Relaxed structures: Li2MnN2

One point defect at a time was put into Li2MnN2: N vacancy; Mn-on-N antisite; Mn vacancy. The perfect cell has 45 atoms. Its lattice was held, and the atoms relaxed.

Li2MnN2 (P-3m1), spin-polarized, relaxed in r2SCAN:
{"group": "P-3m1", "cell": {"a": 3.0, "c": 5.303}, "sites": [["Li", "2d", "1/3", "2/3", 0.6403], ["Mn", "1a", 0, 0, 0], ["N", "2d", "1/3", "2/3", 0.2031]]}

A neutral N vacancy in Li2MnN2 (P-3m1), 45-atom cell, spin-polarized, relaxed in r2SCAN:
{"group": "R3m", "cell": {"a": 8.999, "c": 15.909}, "sites": [["Li", "3a", 0, 0, 0.103], ["Li", "3a", 0, 0, 0.4372], ["Li", "3a", 0, 0, 0.773], ["Li", "9b", 0.2202, 0.4404, 0.3429], ["Li", "9b", 0.2215, 0.1108, 0.3421], ["Li", "9b", 0.2216, 0.1108, 0.0087], ["Li", "18c", 0.0003, 0.3318, 0.1019], ["Mn", "9b", 0.1048, 0.5524, 0.2203], ["Mn", "9b", 0.1108, 0.5554, 0.8895], ["Mn", "9b", 0.1108, 0.5554, 0.5551], ["N", "3a", 0, 0, 0.2904], ["N", "3a", 0, 0, 0.9559], ["N", "9b", 0.218, 0.109, 0.8181], ["N", "9b", 0.2204, 0.1102, 0.49], ["N", "9b", 0.2218, 0.1109, 0.1548], ["N", "18c", 0.0003, 0.3334, 0.6237]]}

A neutral N vacancy in Li2MnN2 (P-3m1), 45-atom cell, spin-polarized, relaxed in PBEsol:
{"group": "R3m", "cell": {"a": 8.943, "c": 15.981}, "sites": [["Li", "3a", 0, 0, 0.1041], ["Li", "3a", 0, 0, 0.4367], ["Li", "3a", 0, 0, 0.7777], ["Li", "9b", 0.2209, 0.4418, 0.3408], ["Li", "9b", 0.2218, 0.1109, 0.0071], ["Li", "9b", 0.2221, 0.4443, 0.0067], ["Li", "18c", 0.0006, 0.3312, 0.103], ["Mn", "9b", 0.104, 0.552, 0.2186], ["Mn", "9b", 0.1099, 0.5549, 0.556], ["Mn", "9b", 0.1111, 0.2222, 0.2229], ["N", "3a", 0, 0, 0.2894], ["N", "3a", 0, 0, 0.9555], ["N", "9b", 0.2194, 0.1097, 0.4907], ["N", "9b", 0.2218, 0.1109, 0.156], ["N", "9b", 0.222, 0.4439, 0.4883], ["N", "18c", 0.0002, 0.332, 0.6226]]}

A neutral Mn vacancy in Li2MnN2 (P-3m1), 45-atom cell, spin-polarized, relaxed in r2SCAN:
{"group": "R-3m", "cell": {"a": 8.999, "c": 15.909}, "sites": [["Li", "18h", 0.1021, 0.551, 0.1232], ["Li", "18h", 0.1034, 0.2069, 0.1058], ["Li", "18h", 0.1043, 0.2085, 0.7905], ["Mn", "6c", 0, 0, 0.3367], ["Mn", "18f", 0, 0.3315, 0], ["N", "18h", 0.0878, 0.5439, 0.599], ["N", "18h", 0.1084, 0.5542, 0.2628], ["N", "18h", 0.1091, 0.2182, 0.2687]]}

A neutral Mn vacancy in Li2MnN2 (P-3m1), 45-atom cell, spin-polarized, relaxed in PBEsol:
{"group": "R-3m", "cell": {"a": 8.943, "c": 15.981}, "sites": [["Li", "18h", 0.1, 0.55, 0.1217], ["Li", "18h", 0.1015, 0.2031, 0.1032], ["Li", "18h", 0.1039, 0.2078, 0.7892], ["Mn", "6c", 0, 0, 0.3363], ["Mn", "18f", 0, 0.3283, 0], ["N", "18h", 0.0848, 0.5424, 0.6005], ["N", "18h", 0.1062, 0.5531, 0.2629], ["N", "18h", 0.1084, 0.2169, 0.2717]]}
